Relaxed structures: WPt4

Biaxial strain was applied to WPt4 in the (110) plane. Positive strain is tensile. Indices refer to the conventional cell of the ordered crystal (I4/m). On the cubic axes of the simpler crystal in which W and Pt aren't told apart, (110) is of the type {210}. The atoms and the rest of the lattice relaxed, so that the only stress is the imposed one.

WPt4 (I4/m), -1.2% biaxial strain in the (110) plane, relaxed in r2SCAN (VASP):
{"group": "C2/m", "cell": {"a": 8.738, "b": 3.859, "c": 6.236, "beta": 134.04}, "sites": [["Pt", "4i", 0.1028, 0.5, 0.8095], ["Pt", "4i", 0.2053, 0, 0.6034], ["W", "2a", 0, 0, 0]]}

WPt4 (I4/m), -1.2% biaxial strain in the (110) plane, relaxed in PBEsol (VASP):
{"group": "C2/m", "cell": {"a": 8.68, "b": 3.84, "c": 6.194, "beta": 134.05}, "sites": [["Pt", "4i", 0.1029, 0.5, 0.8088], ["Pt", "4i", 0.2047, 0, 0.6026], ["W", "2a", 0, 0, 0]]}

WPt4 (I4/m), +1.2% biaxial strain in the (110) plane, relaxed in r2SCAN (VASP):
{"group": "C2/m", "cell": {"a": 8.73, "b": 3.953, "c": 6.222, "beta": 134.01}, "sites": [["Pt", "4i", 0.1039, 0.5, 0.8106], ["Pt", "4i", 0.2054, 0, 0.6025], ["W", "2a", 0, 0, 0]]}

WPt4 (I4/m), +2.4% biaxial strain in the (110) plane, relaxed in r2SCAN (VASP):
{"group": "C2/m", "cell": {"a": 8.625, "b": 3.999, "c": 6.191, "beta": 133.01}, "sites": [["Pt", "4i", 0.105, 0.5, 0.8124], ["Pt", "4i", 0.2048, 0, 0.6018], ["W", "2a", 0, 0, 0]]}

WPt4 (I4/m), +2.4% biaxial strain in the (110) plane, relaxed in PBEsol (VASP):
{"group": "C2/m", "cell": {"a": 8.575, "b": 3.98, "c": 6.152, "beta": 133.03}, "sites": [["Pt", "4i", 0.1046, 0.5, 0.8111], ["Pt", "4i", 0.2046, 0, 0.6018], ["W", "2a", 0, 0, 0]]}

WPt4 (I4/m), +2.4% biaxial strain in the (110) plane, other dimensions held, relaxed in r2SCAN (VASP):
{"group": "C2/m", "cell": {"a": 8.844, "b": 3.999, "c": 6.329, "beta": 134.32}, "sites": [["Pt", "4i", 0.1033, 0.5, 0.3972], ["Pt", "4i", 0.2086, 0, 0.8131], ["W", "2a", 0, 0, 0]]}

WPt4 (I4/m), +2.4% biaxial strain in the (110) plane, other dimensions held, relaxed in PBEsol (VASP):
{"group": "C2/m", "cell": {"a": 8.785, "b": 3.98, "c": 6.287, "beta": 134.32}, "sites": [["Pt", "4i", 0.1032, 0.5, 0.3977], ["Pt", "4i", 0.2077, 0, 0.812], ["W", "2a", 0, 0, 0]]}
